Relaxed structures: MoSTe

Hydrostatic pressure was applied to MoSTe. The atoms and the lattice relaxed at each pressure.

MoSTe (R3m), at 1 GPa, relaxed in PBE+D3(BJ) (VASP):
{"group": "R3m", "cell": {"a": 3.313, "c": 18.732}, "sites": [["Mo", "3a", 0, 0, 0.0083], ["S", "3a", 0, 0, 0.7533], ["Te", "3a", 0, 0, 0.5724]]}

MoSTe (R3m), at 2 GPa, relaxed in PBE+D3(BJ) (VASP):
{"group": "R3m", "cell": {"a": 3.303, "c": 18.566}, "sites": [["Mo", "3a", 0, 0, 0.9916], ["S", "3a", 0, 0, 0.2459], ["Te", "3a", 0, 0, 0.4285]]}

MoSTe (R3m), at 4 GPa, relaxed in PBE+D3(BJ) (VASP):
{"group": "R3m", "cell": {"a": 3.284, "c": 18.305}, "sites": [["Mo", "3a", 0, 0, 0.9915], ["S", "3a", 0, 0, 0.2446], ["Te", "3a", 0, 0, 0.4299]]}
